Crystal record: SrNi2Si4 (Fddd)

The starting structure is that of SrNi2P4 (Fddd), with P replaced by Si.

VASP relaxed the atoms and the lattice in PBE, with PBE PAW potentials (Si, Ni_pv, Sr_sv), a 520 eV cutoff, Gaussian smearing of 0.1 eV and 6×6×6 k-points along the computed cell's own vectors. The spins are collinear and spin–orbit coupling is left out, so no moment has an orbital part. An atom's moment is the part within a sphere round it, so the atoms' moments needn't add up to the cell's.

Computing times, on virtual CPUs of a shared server
Method | k-points | Work | Runs | Total CPU time
PBE (VASP) | 6×6×6 | 1 cell of 14 atoms, relaxed | 6 | 5.2 h
A total includes any relaxation, mostly from another method's geometry, and further runs for band edges, spin states, other properties or references, whose cells and meshes can differ.

The PBE formation energy is against the pure elements, each relaxed by the same method, and has no fitted corrections. In a test on known compounds, such values lay typically 0.05 eV per atom from measured enthalpies, and over 0.18 in one case of ten. It doesn't show whether the crystal is stable against other compounds.

The crystal is orthorhombic (Fddd). Its 14-atom cell in extended XYZ format, in Å:
14
Lattice="5.0573 0 0 -2.5286 -4.8351 0 -2.5286 0 -10.5378" pbc="T T T"
Si -2.734 -2.996 -9.348
Si 2.323 -1.839 -1.19
Si 0.206 -2.996 -1.19
Si 0.206 -1.839 -9.348
Si -1.059 -4.257 -6.459
Si -1.059 -0.578 -4.079
Si -1.47 -4.257 -4.079
Si -1.47 -0.578 -6.459
Ni 0 0 -8.048
Ni 2.529 0 -2.49
Ni -1.264 -2.418 -7.759
Ni -1.264 -2.418 -2.779
Sr 0 0 0
Sr 1.264 -2.418 -5.269

Spin moments in μB, in the same order of atoms:
PBE: 0.00 0.00 0.00 0.00 0.00 0.00 0.00 0.00 0.00 0.00 0.00 0.00 0.00 0.00

Net spin moment of the 14-atom cell: PBE gives 0.00 μB
Formation energy: PBE gives −0.276 eV/atom
Volume: PBE gives 18.41 Å³ per atom

In PBE the state given has no atom with a moment of 0.1 μB or more, and no gap or one of under 0.1 eV. Its spins started with sizes of 1.5 μB on Ni. The crystal was first relaxed from a start with parallel spins, and two other patterns of signs were then tried at that geometry. Both ended with much the same moments as the first. An order that wasn't tried may lie lower. The relaxation kept the symmetry of the atoms and their starting spins. Any distortions of under 0.02 Å were then averaged out.